Orthorhombic GaAl3P3N from first principles

GaAl3P3N was built from GaAl3P3As (Amm2; itself made from AlP by substitution) by replacing As by N.

How was it computed?
Structure relaxed by HSE06 in our DFT code. Relaxed separately: r2SCAN (our DFT code) and r2SCAN+SOC (our DFT code).

Computing times, on virtual CPUs of a shared AMD EPYC server
Method | k-points | One run
HSE06 (our DFT code) | 7×4×4 | 46 s on 2 CPUs
HSE06 (VASP) | 4×3×3 | not given
r2SCAN (our DFT code) | 7×4×4 | 34 s on 1 CPU
r2SCAN+SOC (our DFT code) | 7×4×4 | 63 s on 1 CPU
N12-SX (VASP) | 4×2×2 | not given
One run is the wall time to compute the 8-atom cell from scratch, at fixed geometry with those k-points, plus any analysis of its bands, orbitals and charges, which differs between methods. Semilocal runs correct the energies, forces and stresses of HSE06 (VASP) for a coarse k-mesh, and a single run's time leaves them out.

The formation energy's elemental references include orthorhombic P.

Where are the atoms?
The crystal is orthorhombic (Amm2). Its primitive cell in JSON:
{"lattice_angstrom": [[3.7118, 0.0, 0.0], [0.0, 3.7026, 5.1746], [0.0, -3.7026, 5.1746]], "species": ["Al", "Al", "Al", "P", "P", "P", "Ga", "N"], "fractional": [[0.0, 0.5193, 0.9526], [0.5, 0.0031, 0.0031], [0.0, 0.9526, 0.5193], [0.5, 0.6247, 0.1211], [0.0, 0.1323, 0.1323], [0.5, 0.1211, 0.6247], [0.5, 0.5166, 0.5166], [0.0, 0.6304, 0.6304]]}

What does the calculation predict?
Property | Method and value
Band gap (eV) | HSE06 gives 0.30, r2SCAN gives 0.11, r2SCAN+SOC gives 0.11
Formation energy (eV/atom) | HSE06 gives −0.576, r2SCAN gives −0.612, r2SCAN+SOC gives −0.612
Volume per atom (Å³) | HSE06 gives 17.78, r2SCAN gives 17.83, r2SCAN+SOC gives 17.83

In HSE06 the gap is direct; the valence edge is mainly P p. The tight-binding model GFN1-xTB disagrees on the volume per atom, giving 19.53 Å³.

What is known of its stability?
At 0 K, PBEsol in the program VASP finds no imaginary vibration at the zone centre.